Relaxed structures: NbWS3Te

One point defect at a time was put into strained NbWS3Te: Te vacancy; W vacancy. The perfect cell has 24 atoms. Its lattice was held, and the atoms relaxed.

NbWS3Te (P3m1), under +0.8% of biaxial strain in the (0001) plane (on the ordered crystal's own axes), relaxed in rev-vdW-DF2 (VASP):
{"group": "P3m1", "cell": {"a": 3.338, "c": 12.537}, "sites": [["Nb", "1a", 0, 0, 0.2445], ["S", "1a", 0, 0, 0.8849], ["S", "1c", "2/3", "1/3", 0.1201], ["S", "1c", "2/3", "1/3", 0.3692], ["Te", "1a", 0, 0, 0.6133], ["W", "1c", "2/3", "1/3", 0.7681]]}

A neutral Te vacancy in NbWS3Te (P3m1), under +0.8% of biaxial strain in the (0001) plane (on the ordered crystal's own axes), 24-atom cell, relaxed in rev-vdW-DF2 (VASP):
{"group": "P3m1", "cell": {"a": 6.676, "c": 12.537}, "sites": [["Nb", "1a", 0, 0, 0.7543], ["Nb", "3d", 0.5018, 0.0035, 0.7553], ["S", "1a", 0, 0, 0.1081], ["S", "1b", "1/3", "2/3", 0.6319], ["S", "1b", "1/3", "2/3", 0.8787], ["S", "3d", 0.332, 0.166, 0.8798], ["S", "3d", 0.3334, 0.1667, 0.6299], ["S", "3d", 0.5045, 0.009, 0.118], ["Te", "3d", 0.0024, 0.5012, 0.3862], ["W", "1b", "1/3", "2/3", 0.231], ["W", "3d", 0.3139, 0.1569, 0.2329]]}

A neutral W vacancy in NbWS3Te (P3m1), under +0.8% of biaxial strain in the (0001) plane (on the ordered crystal's own axes), 24-atom cell, relaxed in rev-vdW-DF2 (VASP):
{"group": "P3m1", "cell": {"a": 6.676, "c": 12.537}, "sites": [["Nb", "1c", "2/3", "1/3", 0.7588], ["Nb", "3d", 0.1693, 0.3385, 0.7587], ["S", "1a", 0, 0, 0.6354], ["S", "1a", 0, 0, 0.8805], ["S", "1c", "2/3", "1/3", 0.1147], ["S", "3d", 0.1572, 0.3145, 0.1163], ["S", "3d", 0.5007, 0.0015, 0.8835], ["S", "3d", 0.501, 0.0019, 0.6334], ["Te", "1c", "2/3", "1/3", 0.3651], ["Te", "3d", 0.1692, 0.3385, 0.3921], ["W", "3d", 0.0305, 0.5152, 0.2205]]}
